Relaxed structures: LaIn6

A uniaxial stress strained LaIn6 along [100]. Positive strain is tensile. The atoms and the rest of the lattice relaxed, so that the only stress is the imposed one.

LaIn6 (P4/nbm), -1.5% uniaxial strain along [100], relaxed in PBEsol (VASP):
{"group": "Pban", "origin": 2, "cell": {"a": 6.481, "b": 6.595, "c": 8.57}, "sites": [["In", "4k", 0.25, 0.25, 0.1596], ["In", "8m", 0.0771, 0.5757, 0.6474], ["La", "2b", 0.25, 0.75, 0]]}

LaIn6 (P4/nbm), +1.5% uniaxial strain along [100], relaxed in PBEsol (VASP):
{"group": "Pban", "origin": 2, "cell": {"a": 6.564, "b": 6.678, "c": 8.517}, "sites": [["In", "4k", 0.25, 0.25, 0.1609], ["In", "8m", 0.0776, 0.5761, 0.6476], ["La", "2b", 0.25, 0.75, 0]]}

LaIn6 (P4/nbm), +3% uniaxial strain along [100], relaxed in PBEsol (VASP):
{"group": "Pban", "origin": 2, "cell": {"a": 6.546, "b": 6.777, "c": 8.487}, "sites": [["In", "4k", 0.25, 0.25, 0.1618], ["In", "8m", 0.0789, 0.5758, 0.6476], ["La", "2b", 0.25, 0.75, 0]]}

LaIn6 (P4/nbm), +3% uniaxial strain along [100], other dimensions held, relaxed in PBEsol (VASP):
{"group": "Pban", "origin": 2, "cell": {"a": 6.58, "b": 6.777, "c": 8.544}, "sites": [["In", "4k", 0.25, 0.25, 0.1613], ["In", "8m", 0.0783, 0.5756, 0.6477], ["La", "2b", 0.25, 0.75, 0]]}
